Relaxed structures: WSnS2Te2

Films of WSnS2Te2 with (110) faces were cut to different thicknesses. Each has the bulk's composition, and bare surfaces. Indices refer to the conventional cell of the ordered crystal (Imm2). The in-plane lattice was held at the bulk's, and all atoms relaxed.

The (110) surface of WSnS2Te2 (Imm2), 5.4 Å film, relaxed in PBEsol (VASP):
12
Lattice="7.8649 0.0043 0 -0.3586 7.8567 0 0 0 15.9377" pbc="T T F"
Te 3.535 6.4 5.243
S 6.824 5.721 6.475
S 7.418 1.172 6.772
Te 3.882 1.622 6.754
W 5.381 7.378 6.917
Sn 1.367 7.455 6.868
W 7.044 0.888 9.021
Sn 6.782 4.894 9.07
Te 4.86 2.646 9.183
S 5.114 6.991 9.166
S 0.542 7.375 9.463
Te 0.071 2.773 10.695

The (110) surface of WSnS2Te2 (Imm2), 10.7 Å film, relaxed in PBEsol (VASP):
24
Lattice="7.8649 0.0043 0 -0.3586 7.8567 0 0 0 21.2926" pbc="T T F"
Te 3.235 5.687 6.214
Te 3.689 1.339 6.749
S 6.716 5.637 6.692
S 7.135 1.045 6.794
Sn 1 7.284 6.922
W 5.166 7.239 7.277
Te 4.853 2.883 8.895
W 6.781 0.911 9.122
Te 0.954 2.92 9.334
Sn 6.978 5.094 9.336
S 0.496 7.341 9.405
S 4.924 7.001 9.505
S 2.685 4.656 11.788
S 2.499 1.207 11.887
Te 6.937 0.953 11.958
Sn 4.685 2.693 11.957
W 0.989 3.078 12.17
Te 6.796 4.918 12.398
W 2.459 4.404 14.015
Sn 2.58 0.707 14.371
S 0.872 2.718 14.499
Te 0.42 6.147 14.544
S 4.131 2.929 14.601
Te 3.92 6.404 15.079

The (110) surface of WSnS2Te2 (Imm2), 16.1 Å film, relaxed in PBEsol (VASP):
36
Lattice="7.8649 0.0043 0 -0.3586 7.8567 0 0 0 26.6475" pbc="T T F"
Te 3.283 5.764 6.088
S 6.785 5.667 6.622
S 7.188 1.083 6.815
Te 3.754 1.383 6.754
Sn 1.055 7.319 6.939
W 5.223 7.252 7.22
Te 4.865 2.826 8.963
W 6.819 0.864 9.131
Sn 7.013 5.034 9.26
Te 0.977 2.857 9.444
S 4.974 6.925 9.436
S 0.504 7.293 9.433
Te 6.767 0.97 11.949
S 2.369 1.157 12.05
Sn 4.488 2.71 12.034
S 2.553 4.619 12.037
W 0.89 3.005 12.318
Te 6.683 4.832 12.273
W 2.135 4.309 14.329
Te 0.219 6.295 14.375
Sn 2.596 0.728 14.613
S 0.6 2.573 14.611
S 4.05 2.917 14.598
Te 4.08 6.389 14.699
S 6.273 0.052 17.211
Te 2.287 4.229 17.203
S 5.699 4.501 17.215
Sn 0.032 5.956 17.387
W 4.189 6.342 17.516
Te 2.498 0.347 17.685
W 5.599 7.645 19.428
Sn 5.698 3.949 19.708
S 3.987 5.963 19.833
Te 3.887 1.523 19.894
S 7.254 6.159 20.026
Te 7.354 1.795 20.559
